Relaxed structures: Ca3Mg4Ge4

One point defect at a time was put into Ca3Mg4Ge4: Mg vacancy; Ca vacancy (13-fold site). The perfect cell has 33 atoms. Its lattice was held, and the atoms relaxed.

Ca3Mg4Ge4 (C2/m), relaxed in r2SCAN (our DFT code):
{"group": "C2/m", "cell": {"a": 8.6, "b": 14.952, "c": 4.48, "beta": 121.4}, "sites": [["Ca", "2a", 0, 0, 0], ["Ca", "4h", 0, 0.3865, 0.5], ["Ge", "4g", 0, 0.2173, 0], ["Ge", "4i", 0.1805, 0.5, 0.1807], ["Mg", "8j", 0.2015, 0.1719, 0.7015]]}

Ca3Mg4Ge4 (C2/m), relaxed in PBEsol (our DFT code):
{"group": "C2/m", "cell": {"a": 8.557, "b": 14.879, "c": 4.457, "beta": 121.39}, "sites": [["Ca", "2a", 0, 0, 0], ["Ca", "4h", 0, 0.3855, 0.5], ["Ge", "4g", 0, 0.2172, 0], ["Ge", "4i", 0.1802, 0.5, 0.18], ["Mg", "8j", 0.2012, 0.1715, 0.7013]]}

Ca3Mg4Ge4 (started in C2/m), relaxed in r2SCAN+rVV10 (our DFT code):
{"group": "Immm", "cell": {"a": 4.467, "b": 7.315, "c": 14.908}, "sites": [["Ca", "2a", 0, 0, 0], ["Ca", "4j", 0, 0.5, 0.1138], ["Ge", "4h", 0, 0.1807, 0.5], ["Ge", "4i", 0, 0, 0.2173], ["Mg", "8l", 0, 0.2986, 0.3282]]}

Ca3Mg4Ge4 (C2/m), relaxed in LDA (CP2K):
{"group": "C2/m", "cell": {"a": 8.513, "b": 14.827, "c": 4.435, "beta": 121.4}, "sites": [["Ca", "2a", 0, 0, 0], ["Ca", "4h", 0, 0.3858, 0.5], ["Ge", "4g", 0, 0.2176, 0], ["Ge", "4i", 0.1795, 0.5, 0.1793], ["Mg", "8j", 0.2014, 0.1709, 0.7014]]}

A neutral Mg vacancy in Ca3Mg4Ge4 (C2/m), 33-atom cell, relaxed in r2SCAN (our DFT code):
32
Lattice="-4.4802 -7.3406 0 2.2401 3.6703 -7.476 8.9604 -7.3406 0" pbc="T T T"
Ca 2.253 -3.705 -7.474
Ca 6.728 -3.666 -7.457
Ge 4.52 -1.312 -7.472
Ge 4.432 -6.015 -7.356
Ca 6.729 -7.306 -5.735
Ca 2.241 0.008 -5.737
Ca 2.238 -7.401 -5.631
Mg 4.488 -9.515 -4.927
Mg -0.008 -5.191 -4.878
Mg 8.94 -5.132 -4.92
Mg 0.016 -2.219 -4.93
Mg 4.478 -2.209 -4.875
Mg 4.501 -5.212 -4.792
Ge 6.718 -10.999 -4.3
Ge 6.73 -3.672 -4.29
Ge 2.239 -3.731 -4.189
Ge 0.004 -0.016 -3.279
Ge 4.544 -7.427 -3.176
Ge -0.063 -7.343 -3.214
Mg 6.782 -8.827 -2.606
Mg -2.319 -5.818 -2.608
Mg 6.734 -5.848 -2.608
Mg 2.215 -1.465 -2.59
Mg 2.286 -6.158 -2.494
Ca 4.235 -10.62 -1.836
Ca 0.055 -3.78 -1.77
Ca 4.614 -3.461 -1.785
Ge 2.242 -12.257 -0.017
Ge 6.729 -9.734 -0.037
Ca 8.955 -7.316 -0.028
Ge -2.268 -4.95 -0.038
Ge 2.257 -2.404 -0.003

A neutral Mg vacancy in Ca3Mg4Ge4 (C2/m), 33-atom cell, relaxed in PBEsol (our DFT code):
32
Lattice="-4.4569 -7.3047 0 2.2284 3.6523 -7.4395 8.9137 -7.3047 0" pbc="T T T"
Ge 4.416 -5.96 -7.359
Ca 2.232 -3.683 -7.43
Ca 6.699 -3.648 -7.417
Ge 4.497 -1.301 -7.436
Ca 6.693 -7.277 -5.709
Ca 2.223 0.012 -5.706
Ca 2.23 -7.361 -5.605
Mg 4.467 -9.467 -4.917
Mg -0.008 -5.173 -4.853
Mg 8.885 -5.101 -4.901
Mg 0.023 -2.213 -4.912
Mg 4.441 -2.199 -4.867
Mg 4.486 -5.186 -4.784
Ge 6.683 -10.946 -4.276
Ge 2.228 -3.727 -4.153
Ge 6.692 -3.62 -4.246
Ge 0.001 -0.01 -3.27
Ge 4.508 -7.4 -3.161
Ge -0.049 -7.326 -3.188
Mg 6.75 -8.782 -2.586
Mg -2.299 -5.795 -2.591
Mg 6.691 -5.816 -2.589
Mg 2.197 -1.459 -2.568
Mg 2.272 -6.133 -2.467
Ca 4.246 -10.605 -1.826
Ca 0.051 -3.756 -1.76
Ca 4.576 -3.453 -1.782
Ge 2.229 -12.19 -0.022
Ge 6.692 -9.678 -0.034
Ca 8.908 -7.279 -0.028
Ge -2.256 -4.93 -0.037
Ge 2.243 -2.382 0.001

A neutral Ca vacancy (13-fold site) in Ca3Mg4Ge4 (C2/m), 33-atom cell, relaxed in r2SCAN (our DFT code):
32
Lattice="-4.4802 -7.3406 0 2.2401 3.6703 -7.476 8.9604 -7.3406 0" pbc="T T T"
Ge 4.408 -8.625 -7.458
Ge 4.392 -6.073 -7.458
Ge 9.033 -6.056 -7.458
Ge 0.088 -1.268 -7.458
Ge 4.472 -1.28 -7.474
Ge 4.488 1.28 -7.474
Ca 6.72 -7.341 -5.893
Ca 2.224 -7.384 -5.677
Ca 2.256 0.043 -5.677
Mg 4.496 -9.537 -4.874
Mg 4.476 -5.159 -4.914
Mg 0.012 -5.148 -4.883
Mg 8.944 -5.144 -4.874
Mg 0.004 -2.182 -4.914
Mg 4.468 -2.193 -4.883
Ge -2.205 -3.668 -4.347
Ge 6.685 -3.673 -4.347
Ge 2.24 -3.67 -4.213
Ge 0 -7.341 -3.216
Ge 4.511 -7.287 -3.236
Ge -0.031 -0.053 -3.236
Mg 2.236 -5.932 -2.568
Mg 2.245 -1.408 -2.568
Mg 2.463 -9.003 -2.528
Mg 6.557 -8.93 -2.549
Mg 6.883 -5.751 -2.549
Mg -2.463 -5.679 -2.528
Ca 0.01 -3.658 -1.768
Ca 4.47 -3.683 -1.768
Ca 0 -7.341 -0.025
Ca 4.504 -7.332 -0.019
Ca 8.937 -7.349 -0.019

A neutral Ca vacancy (13-fold site) in Ca3Mg4Ge4 (C2/m), 33-atom cell, relaxed in PBEsol (our DFT code):
32
Lattice="-4.4569 -7.3047 0 2.2284 3.6523 -7.4395 8.9137 -7.3047 0" pbc="T T T"
Ge 4.384 -8.583 -7.419
Ge 4.367 -6.036 -7.423
Ge 8.986 -6.027 -7.419
Ge 0.09 -1.269 -7.423
Ge 4.45 -1.277 -7.435
Ge 4.464 1.277 -7.435
Ca 6.685 -7.305 -5.85
Ca 2.214 -7.343 -5.647
Ca 2.243 0.038 -5.647
Mg 4.474 -9.487 -4.858
Mg 0.014 -5.129 -4.864
Mg 4.451 -5.126 -4.901
Mg 8.897 -5.123 -4.858
Mg 0.006 -2.179 -4.901
Mg 4.443 -2.176 -4.864
Ge -2.196 -3.654 -4.333
Ge 6.653 -3.65 -4.333
Ge 2.228 -3.652 -4.186
Ge 0 -7.305 -3.191
Ge 4.497 -7.239 -3.224
Ge -0.04 -0.066 -3.224
Mg 2.453 -8.951 -2.516
Mg 6.521 -8.89 -2.531
Mg 2.227 -5.903 -2.544
Mg -2.453 -5.658 -2.516
Mg 6.849 -5.719 -2.531
Mg 2.23 -1.402 -2.544
Ca 4.447 -3.662 -1.764
Ca 0.01 -3.643 -1.764
Ca 0 -7.305 -0.019
Ca 4.479 -7.29 -0.021
Ca 8.892 -7.319 -0.021

A neutral Ca vacancy (13-fold site) in Ca3Mg4Ge4 (C2/m), 33-atom cell, relaxed in r2SCAN+rVV10 (our DFT code):
32
Lattice="-4.4673 -7.3148 0 2.2336 3.6574 -7.454 8.9345 -7.3148 0" pbc="T T T"
Ge 4.459 -1.278 -7.452
Ge 4.475 1.278 -7.452
Ge 4.4 -8.596 -7.436
Ge 4.384 -6.048 -7.437
Ge 9.002 -6.034 -7.436
Ge 0.083 -1.267 -7.437
Ca 6.701 -7.315 -5.866
Ca 2.219 -7.357 -5.66
Ca 2.248 0.042 -5.66
Mg 4.484 -9.503 -4.86
Mg 0.012 -5.132 -4.87
Mg 4.463 -5.137 -4.902
Mg 8.918 -5.126 -4.86
Mg 0.004 -2.177 -4.902
Mg 4.455 -2.183 -4.87
Ge -2.2 -3.658 -4.336
Ge 6.667 -3.657 -4.336
Ge 2.234 -3.657 -4.202
Ge 0 -7.315 -3.204
Ge 4.501 -7.257 -3.227
Ge -0.033 -0.057 -3.227
Mg 2.23 -5.911 -2.558
Mg 2.237 -1.404 -2.558
Mg 2.46 -8.97 -2.52
Mg 6.536 -8.901 -2.54
Mg -2.46 -5.659 -2.52
Mg 6.866 -5.729 -2.54
Ca 4.458 -3.668 -1.765
Ca 0.009 -3.646 -1.765
Ca 0 -7.315 -0.024
Ca 4.49 -7.307 -0.02
Ca 8.912 -7.323 -0.02
